Sc4Zr2Al2SiC (I4/mmm)

This crystal was built from Sc2ZrAlC (P4/mmm) by replacing 50% of the C by Si in an ordered pattern.

How was it computed?
We optimised the atoms and lattice with plane-wave r2SCAN in VASP, keeping the symmetry. We then ran the hybrid HSE06 (VASP) on the result. For comparison we relaxed it with PBEsol (VASP).

Computing times, on virtual CPUs of a shared Intel Xeon server
Method | k-points | One run
r2SCAN (VASP) | 6×6×6 | not given
r2SCAN (GPAW) | 6×6×6 | 8.9 min on 8 CPUs
PBEsol (VASP) | 6×6×6 | not given
LAK (VASP) | 6×6×6 | not given
HSE06 (VASP) | 6×6×6 | not given
One run is the wall time to compute the 10-atom cell from scratch, at fixed geometry with those k-points, plus any analysis of its bands, orbitals and charges, which differs between methods. HSE06 (VASP) takes its exact exchange from every second k-point along each axis.

The formation energy's elemental references include diamond-cubic C. HSE06 tends to make a metal's bands too wide and its moments too large, so a GGA is often nearer to measurement. The density of states is a broadened average over interpolated bands, and can be 20% or more from the value at the Fermi level itself.

What does the calculation predict?
Property | Method and value
Formation energy (eV/atom) | r2SCAN gives −0.422, PBEsol gives −0.361
Volume per atom (Å³) | r2SCAN gives 21.00, PBEsol gives 20.47
Bulk modulus (GPa) | r2SCAN gives 92, PBEsol gives 93
Density of states within 0.4 eV of E_F (states/eV per atom) | r2SCAN gives 0.42, HSE06 gives 0.34, PBEsol gives 0.46

It has no band gap in r2SCAN, and the states at the Fermi level are mainly Sc d and Zr d. It has none in HSE06 either. GAM in the program VASP disagrees on the formation energy, giving −0.040 eV/atom.

What is known of its stability?
At 0 K, PBEsol finds no imaginary vibration at the zone centre, though the machine-learned potential PET-OMAD-S finds a vibration that is very soft or unstable.

Where are the atoms?
data_Sc4Zr2Al2SiC
_symmetry_space_group_name_H-M 'I4/mmm'
_symmetry_Int_Tables_number 139
_cell_length_a 6.636
_cell_length_b 6.636
_cell_length_c 9.536
_cell_angle_alpha 90
_cell_angle_beta 90
_cell_angle_gamma 90
loop_
_atom_site_label
_atom_site_fract_x
_atom_site_fract_y
_atom_site_fract_z
Si1 0 0 0
C1 0 0 0.5
Al1 0 0.5 0.25
Sc1 0.2644 0.2644 0
Zr1 0 0 0.2639